Relaxed structures: Ca4Ag2ZnGa

In Ca4Ag2ZnGa, one Ag atom in 8 was replaced by Li, Cd or Au. All runs used one cell of 32 atoms, in which the atoms and the lattice relaxed.

Ca4Ag2ZnGa (R-3m), relaxed in PBEsol:
{"group": "R-3m", "cell": {"a": 5.129, "c": 25.171}, "sites": [["Ag", "6c", 0, 0, 0.2499], ["Ca", "6c", 0, 0, 0.1256], ["Ca", "6c", 0, 0, 0.3757], ["Ga", "3b", 0, 0, 0.5], ["Zn", "3a", 0, 0, 0]]}

Ca4Ag2ZnGa (R-3m), relaxed in HSE06:
{"group": "R-3m", "cell": {"a": 5.253, "c": 25.867}, "sites": [["Ag", "6c", 0, 0, 0.2508], ["Ca", "6c", 0, 0, 0.1267], ["Ca", "6c", 0, 0, 0.3767], ["Ga", "3b", 0, 0, 0.5], ["Zn", "3a", 0, 0, 0]]}

Li substituting for Ag in Ca4Ag2ZnGa (R-3m), 1 in 8, relaxed in r2SCAN:
{"group": "R3m", "cell": {"a": 10.397, "c": 25.589}, "sites": [["Ag", "3a", 0, 0, 0.2513], ["Ag", "9b", 0.0002, 0.5001, 0.2504], ["Ag", "9b", 0.0006, 0.5003, 0.7493], ["Ca", "3a", 0, 0, 0.127], ["Ca", "3a", 0, 0, 0.3752], ["Ca", "3a", 0, 0, 0.6216], ["Ca", "3a", 0, 0, 0.8771], ["Ca", "9b", 0.0027, 0.5013, 0.8739], ["Ca", "9b", 0.0071, 0.5036, 0.1268], ["Ca", "9b", 0.1677, 0.3354, 0.9566], ["Ca", "9b", 0.17, 0.3401, 0.7085], ["Ga", "3a", 0, 0, 0.5002], ["Ga", "9b", 0.0068, 0.5034, 0.4979], ["Li", "3a", 0, 0, 0.7534], ["Zn", "3a", 0, 0, 0.0001], ["Zn", "9b", 0.17, 0.3401, 0.3346]]}

Li substituting for Ag in Ca4Ag2ZnGa (R-3m), 1 in 8, relaxed in PBEsol:
{"group": "R3m", "cell": {"a": 10.287, "c": 25.255}, "sites": [["Ag", "3a", 0, 0, 0.249], ["Ag", "9b", 0.167, 0.334, 0.5836], ["Ag", "9b", 0.1671, 0.3343, 0.0835], ["Ca", "3a", 0, 0, 0.1248], ["Ca", "3a", 0, 0, 0.3733], ["Ca", "3a", 0, 0, 0.6225], ["Ca", "3a", 0, 0, 0.8779], ["Ca", "9b", 0.0016, 0.5008, 0.8763], ["Ca", "9b", 0.0064, 0.5032, 0.1253], ["Ca", "9b", 0.1679, 0.3358, 0.9591], ["Ca", "9b", 0.1703, 0.3405, 0.707], ["Ga", "3a", 0, 0, 0.9996], ["Ga", "9b", 0.1699, 0.3399, 0.3353], ["Li", "3a", 0, 0, 0.7461], ["Zn", "3a", 0, 0, 0.4996], ["Zn", "9b", 0.0054, 0.5027, 0.499]]}

Li substituting for Ag in Ca4Ag2ZnGa (R-3m), 1 in 8, relaxed in HSE06:
{"group": "R3m", "cell": {"a": 10.528, "c": 25.955}, "sites": [["Ag", "3a", 0, 0, 0.2519], ["Ag", "9b", 0.0001, 0.5001, 0.2507], ["Ag", "9b", 0.0006, 0.5003, 0.749], ["Ca", "3a", 0, 0, 0.1274], ["Ca", "3a", 0, 0, 0.3759], ["Ca", "3a", 0, 0, 0.6214], ["Ca", "3a", 0, 0, 0.876], ["Ca", "9b", 0.0024, 0.5012, 0.8732], ["Ca", "9b", 0.0059, 0.5029, 0.1273], ["Ca", "9b", 0.1674, 0.3349, 0.956], ["Ca", "9b", 0.1694, 0.3387, 0.7092], ["Ga", "3a", 0, 0, 0.5001], ["Ga", "9b", 0.0062, 0.5031, 0.498], ["Li", "3a", 0, 0, 0.7535], ["Zn", "3a", 0, 0, 0], ["Zn", "9b", 0.1696, 0.3392, 0.3344]]}

Cd substituting for Ag in Ca4Ag2ZnGa (R-3m), 1 in 8, relaxed in r2SCAN:
{"group": "R3m", "cell": {"a": 10.388, "c": 25.562}, "sites": [["Ag", "3a", 0, 0, 0.2482], ["Ag", "9b", 0.1669, 0.3338, 0.583], ["Ag", "9b", 0.1671, 0.3342, 0.084], ["Ca", "3a", 0, 0, 0.1243], ["Ca", "3a", 0, 0, 0.3735], ["Ca", "3a", 0, 0, 0.6237], ["Ca", "3a", 0, 0, 0.877], ["Ca", "9b", 0.001, 0.5005, 0.8764], ["Ca", "9b", 0.0041, 0.5021, 0.1246], ["Ca", "9b", 0.1673, 0.3345, 0.9593], ["Ca", "9b", 0.1691, 0.3383, 0.7069], ["Cd", "3a", 0, 0, 0.7493], ["Ga", "3a", 0, 0, 0.9995], ["Ga", "9b", 0.1687, 0.3375, 0.3344], ["Zn", "3a", 0, 0, 0.4995], ["Zn", "9b", 0.0017, 0.5009, 0.4996]]}

Cd substituting for Ag in Ca4Ag2ZnGa (R-3m), 1 in 8, relaxed in PBEsol:
{"group": "R3m", "cell": {"a": 10.276, "c": 25.247}, "sites": [["Ag", "3a", 0, 0, 0.2513], ["Ag", "9b", 0.0007, 0.5004, 0.2497], ["Ag", "9b", 0.0012, 0.5006, 0.7498], ["Ca", "3a", 0, 0, 0.1263], ["Ca", "3a", 0, 0, 0.3755], ["Ca", "3a", 0, 0, 0.6233], ["Ca", "3a", 0, 0, 0.8768], ["Ca", "9b", 0.0013, 0.5006, 0.8743], ["Ca", "9b", 0.0053, 0.5026, 0.126], ["Ca", "9b", 0.167, 0.3341, 0.9573], ["Ca", "9b", 0.1687, 0.3373, 0.7083], ["Cd", "3a", 0, 0, 0.7514], ["Ga", "3a", 0, 0, 0.5007], ["Ga", "9b", 0.0045, 0.5023, 0.4989], ["Zn", "3a", 0, 0, 0.0007], ["Zn", "9b", 0.1675, 0.3349, 0.3337]]}

Cd substituting for Ag in Ca4Ag2ZnGa (R-3m), 1 in 8, relaxed in HSE06:
{"group": "R3m", "cell": {"a": 10.525, "c": 25.92}, "sites": [["Ag", "3a", 0, 0, 0.7521], ["Ag", "9b", 0.0002, 0.5001, 0.7505], ["Ag", "9b", 0.001, 0.5005, 0.2492], ["Ca", "3a", 0, 0, 0.1225], ["Ca", "3a", 0, 0, 0.3756], ["Ca", "3a", 0, 0, 0.627], ["Ca", "3a", 0, 0, 0.8764], ["Ca", "9b", 0.001, 0.5005, 0.3733], ["Ca", "9b", 0.0045, 0.5023, 0.627], ["Ca", "9b", 0.167, 0.334, 0.4563], ["Ca", "9b", 0.1687, 0.3373, 0.2094], ["Cd", "3a", 0, 0, 0.2505], ["Ga", "3a", 0, 0, 0.0005], ["Ga", "9b", 0.0045, 0.5022, 0.9988], ["Zn", "3a", 0, 0, 0.5005], ["Zn", "9b", 0.1676, 0.3352, 0.8337]]}

Au substituting for Ag in Ca4Ag2ZnGa (R-3m), 1 in 8, relaxed in r2SCAN:
{"group": "R3m", "cell": {"a": 10.352, "c": 25.458}, "sites": [["Ag", "3a", 0, 0, 0.2511], ["Ag", "9b", 0.0005, 0.5002, 0.7493], ["Ag", "9b", 0.0006, 0.5003, 0.2504], ["Au", "3a", 0, 0, 0.7491], ["Ca", "3a", 0, 0, 0.1257], ["Ca", "3a", 0, 0, 0.3768], ["Ca", "3a", 0, 0, 0.6257], ["Ca", "3a", 0, 0, 0.8725], ["Ca", "9b", 0.0017, 0.5009, 0.6241], ["Ca", "9b", 0.0049, 0.5024, 0.3766], ["Ca", "9b", 0.1673, 0.3345, 0.2072], ["Ca", "9b", 0.1686, 0.3372, 0.4588], ["Ga", "3a", 0, 0, 0.5003], ["Ga", "9b", 0.1679, 0.3359, 0.8341], ["Zn", "3a", 0, 0, 0.0006], ["Zn", "9b", 0.0051, 0.5026, 0.9989]]}

Au substituting for Ag in Ca4Ag2ZnGa (R-3m), 1 in 8, relaxed in PBEsol:
{"group": "R3m", "cell": {"a": 10.243, "c": 25.136}, "sites": [["Ag", "3a", 0, 0, 0.2498], ["Ag", "9b", 0.1668, 0.3335, 0.0833], ["Ag", "9b", 0.1668, 0.3336, 0.5835], ["Au", "3a", 0, 0, 0.7503], ["Ca", "3a", 0, 0, 0.1238], ["Ca", "3a", 0, 0, 0.3747], ["Ca", "3a", 0, 0, 0.627], ["Ca", "3a", 0, 0, 0.8742], ["Ca", "9b", 0.0011, 0.5005, 0.6257], ["Ca", "9b", 0.0036, 0.5018, 0.3749], ["Ca", "9b", 0.1673, 0.3346, 0.2089], ["Ca", "9b", 0.1688, 0.3376, 0.4571], ["Ga", "3a", 0, 0, 0.9999], ["Ga", "9b", 0.0023, 0.5011, 0.9993], ["Zn", "3a", 0, 0, 0.4997], ["Zn", "9b", 0.1686, 0.3372, 0.8342]]}

Au substituting for Ag in Ca4Ag2ZnGa (R-3m), 1 in 8, relaxed in HSE06:
{"group": "R3m", "cell": {"a": 10.488, "c": 25.817}, "sites": [["Ag", "3a", 0, 0, 0.2516], ["Ag", "9b", 0.0008, 0.5004, 0.749], ["Ag", "9b", 0.0009, 0.5005, 0.2505], ["Au", "3a", 0, 0, 0.7489], ["Ca", "3a", 0, 0, 0.1265], ["Ca", "3a", 0, 0, 0.3775], ["Ca", "3a", 0, 0, 0.6253], ["Ca", "3a", 0, 0, 0.8718], ["Ca", "9b", 0.0019, 0.5009, 0.6235], ["Ca", "9b", 0.0055, 0.5027, 0.3772], ["Ca", "9b", 0.1673, 0.3345, 0.2065], ["Ca", "9b", 0.1687, 0.3373, 0.4593], ["Ga", "3a", 0, 0, 0.5005], ["Ga", "9b", 0.1676, 0.3353, 0.8341], ["Zn", "3a", 0, 0, 0.001], ["Zn", "9b", 0.0053, 0.5026, 0.9988]]}
